Relaxed structures: CaTi2O4

In CaTi2O4, one Ca atom in 6 was replaced by Lu or Hf. All runs used one cell of 42 atoms, in which the atoms and the lattice relaxed.

CaTi2O4 (Cmcm), relaxed in HSE12:
{"group": "Cmcm", "cell": {"a": 3.205, "b": 9.42, "c": 9.899}, "sites": [["Ca", "4c", 0, 0.1233, 0.25], ["O", "4a", 0, 0, 0], ["O", "4c", 0, 0.4409, 0.25], ["O", "8f", 0, 0.2685, 0.6041], ["Ti", "8f", 0, 0.3796, 0.0598]]}

Lu substituting for Ca in CaTi2O4 (Cmcm), 1 in 6, relaxed in r2SCAN:
{"group": "Amm2", "cell": {"a": 10.027, "b": 9.245, "c": 9.676}, "sites": [["Ca", "2b", 0.5, 0, 0.2094], ["Ca", "4d", 0, 0.1633, 0.9539], ["Ca", "4e", 0.5, 0.1661, 0.7113], ["Lu", "2a", 0, 0, 0.4582], ["O", "2a", 0, 0, 0.7717], ["O", "2b", 0.5, 0, 0.8945], ["O", "4c", 0.1431, 0, 0.0676], ["O", "4c", 0.2447, 0, 0.3351], ["O", "4c", 0.3563, 0, 0.5991], ["O", "4d", 0, 0.1607, 0.2829], ["O", "4e", 0.5, 0.1659, 0.3924], ["O", "8f", 0.1388, 0.1618, 0.5633], ["O", "8f", 0.2473, 0.1664, 0.8344], ["O", "8f", 0.3555, 0.168, 0.0994], ["Ti", "4c", 0.1875, 0, 0.7109], ["Ti", "4c", 0.3131, 0, 0.9556], ["Ti", "8f", 0.1873, 0.1667, 0.2106], ["Ti", "8f", 0.3141, 0.1667, 0.4544]]}

Lu substituting for Ca in CaTi2O4 (Cmcm), 1 in 6, relaxed in PBEsol:
{"group": "Amm2", "cell": {"a": 10.016, "b": 9.091, "c": 9.68}, "sites": [["Ca", "2b", 0.5, 0, 0.2114], ["Ca", "4d", 0, 0.1631, 0.9522], ["Ca", "4e", 0.5, 0.1662, 0.7131], ["Lu", "2a", 0, 0, 0.4578], ["O", "2a", 0, 0, 0.7698], ["O", "2b", 0.5, 0, 0.8956], ["O", "4c", 0.142, 0, 0.0671], ["O", "4c", 0.2471, 0, 0.3341], ["O", "4c", 0.3569, 0, 0.5996], ["O", "4d", 0, 0.1609, 0.2812], ["O", "4e", 0.5, 0.166, 0.394], ["O", "8f", 0.1381, 0.1625, 0.563], ["O", "8f", 0.2492, 0.1666, 0.8336], ["O", "8f", 0.3564, 0.1678, 0.1], ["Ti", "4c", 0.1866, 0, 0.7104], ["Ti", "4c", 0.3142, 0, 0.9567], ["Ti", "8f", 0.1862, 0.1665, 0.2096], ["Ti", "8f", 0.3152, 0.1668, 0.4558]]}

Lu substituting for Ca in CaTi2O4 (Cmcm), 1 in 6, relaxed in HSE06:
{"group": "Amm2", "cell": {"a": 9.911, "b": 9.581, "c": 9.47}, "sites": [["Ca", "2b", 0.5, 0, 0.2037], ["Ca", "4d", 0, 0.1641, 0.9559], ["Ca", "4e", 0.5, 0.166, 0.7095], ["Lu", "2a", 0, 0, 0.4586], ["O", "2a", 0, 0, 0.7732], ["O", "2b", 0.5, 0, 0.8941], ["O", "4c", 0.1454, 0, 0.0673], ["O", "4c", 0.2378, 0, 0.3375], ["O", "4c", 0.3549, 0, 0.5995], ["O", "4d", 0, 0.1614, 0.2831], ["O", "4e", 0.5, 0.1643, 0.3911], ["O", "8f", 0.1411, 0.1619, 0.5633], ["O", "8f", 0.2449, 0.1674, 0.8356], ["O", "8f", 0.3535, 0.1689, 0.0995], ["Ti", "4c", 0.191, 0, 0.7139], ["Ti", "4c", 0.309, 0, 0.952], ["Ti", "8f", 0.1906, 0.1666, 0.2128], ["Ti", "8f", 0.3107, 0.1659, 0.4516]]}

Lu substituting for Ca in CaTi2O4 (Cmcm), 1 in 6, relaxed in HSE12:
{"group": "Amm2", "cell": {"a": 9.892, "b": 9.588, "c": 9.435}, "sites": [["Ca", "2b", 0.5, 0, 0.2043], ["Ca", "4d", 0, 0.164, 0.9564], ["Ca", "4e", 0.5, 0.166, 0.7094], ["Lu", "2a", 0, 0, 0.4595], ["O", "2a", 0, 0, 0.7728], ["O", "2b", 0.5, 0, 0.8939], ["O", "4c", 0.1452, 0, 0.067], ["O", "4c", 0.2407, 0, 0.3363], ["O", "4c", 0.3547, 0, 0.5997], ["O", "4d", 0, 0.1612, 0.2829], ["O", "4e", 0.5, 0.1646, 0.3908], ["O", "8f", 0.141, 0.1617, 0.563], ["O", "8f", 0.2466, 0.1672, 0.8348], ["O", "8f", 0.3533, 0.1689, 0.0998], ["Ti", "4c", 0.1914, 0, 0.7144], ["Ti", "4c", 0.309, 0, 0.9524], ["Ti", "8f", 0.1908, 0.1667, 0.2135], ["Ti", "8f", 0.3106, 0.1661, 0.4515]]}

Hf substituting for Ca in CaTi2O4 (Cmcm), 1 in 6, relaxed in r2SCAN:
{"group": "Amm2", "cell": {"a": 10.024, "b": 9.248, "c": 9.667}, "sites": [["Ca", "2b", 0.5, 0, 0.2059], ["Ca", "4d", 0, 0.1626, 0.9534], ["Ca", "4e", 0.5, 0.1657, 0.7101], ["Hf", "2a", 0, 0, 0.465], ["O", "2a", 0, 0, 0.7726], ["O", "2b", 0.5, 0, 0.8944], ["O", "4c", 0.1422, 0, 0.0683], ["O", "4c", 0.2449, 0, 0.3342], ["O", "4c", 0.356, 0, 0.5979], ["O", "4d", 0, 0.1502, 0.2981], ["O", "4e", 0.5, 0.1654, 0.3905], ["O", "8f", 0.1339, 0.1544, 0.5593], ["O", "8f", 0.2436, 0.1674, 0.8354], ["O", "8f", 0.3545, 0.17, 0.0979], ["Ti", "4c", 0.1882, 0, 0.7124], ["Ti", "4c", 0.312, 0, 0.954], ["Ti", "8f", 0.1882, 0.1648, 0.2113], ["Ti", "8f", 0.3146, 0.166, 0.4522]]}

Hf substituting for Ca in CaTi2O4 (Cmcm), 1 in 6, relaxed in PBEsol:
{"group": "Amm2", "cell": {"a": 10.026, "b": 9.075, "c": 9.674}, "sites": [["Ca", "2b", 0.5, 0, 0.2094], ["Ca", "4d", 0, 0.1621, 0.9507], ["Ca", "4e", 0.5, 0.1658, 0.7127], ["Hf", "2a", 0, 0, 0.4661], ["O", "2a", 0, 0, 0.7686], ["O", "2b", 0.5, 0, 0.8955], ["O", "4c", 0.1406, 0, 0.0677], ["O", "4c", 0.2506, 0, 0.3317], ["O", "4c", 0.3565, 0, 0.5987], ["O", "4d", 0, 0.15, 0.2968], ["O", "4e", 0.5, 0.166, 0.3925], ["O", "8f", 0.1335, 0.156, 0.5587], ["O", "8f", 0.2477, 0.1674, 0.8336], ["O", "8f", 0.3557, 0.1691, 0.0992], ["Ti", "4c", 0.1873, 0, 0.7116], ["Ti", "4c", 0.3134, 0, 0.9559], ["Ti", "8f", 0.187, 0.1645, 0.21], ["Ti", "8f", 0.316, 0.1665, 0.4544]]}

Hf substituting for Ca in CaTi2O4 (Cmcm), 1 in 6, relaxed in HSE06:
{"group": "Amm2", "cell": {"a": 9.904, "b": 9.569, "c": 9.484}, "sites": [["Ca", "2b", 0.5, 0, 0.2056], ["Ca", "4d", 0, 0.1638, 0.9572], ["Ca", "4e", 0.5, 0.1656, 0.7076], ["Hf", "2a", 0, 0, 0.4643], ["O", "2a", 0, 0, 0.7752], ["O", "2b", 0.5, 0, 0.8948], ["O", "4c", 0.1448, 0, 0.0675], ["O", "4c", 0.2487, 0, 0.3317], ["O", "4c", 0.3543, 0, 0.5992], ["O", "4d", 0, 0.1505, 0.2947], ["O", "4e", 0.5, 0.1657, 0.3909], ["O", "8f", 0.1342, 0.1504, 0.5581], ["O", "8f", 0.2433, 0.1666, 0.8351], ["O", "8f", 0.3516, 0.1721, 0.0979], ["Ti", "4c", 0.1914, 0, 0.7147], ["Ti", "4c", 0.3088, 0, 0.9535], ["Ti", "8f", 0.1923, 0.1654, 0.2163], ["Ti", "8f", 0.3117, 0.1659, 0.4491]]}
